Relaxed structures: V3Sb

In V3Sb, every Sb atom was replaced by Si or Sn. Each began in the structure of V3Sb, and the atoms and the lattice relaxed within its symmetry.

V3Sb (Pm-3n), relaxed in LAK (VASP):
{"group": "Pm-3n", "cell": {"a": 4.969}, "sites": [["Sb", "2a", 0, 0, 0], ["V", "6c", 0, 0.5, 0.25]]}

V3Si (Pm-3n), relaxed in LAK (VASP):
{"group": "Pm-3n", "cell": {"a": 4.736}, "sites": [["Si", "2a", 0, 0, 0], ["V", "6c", 0, 0.5, 0.25]]}
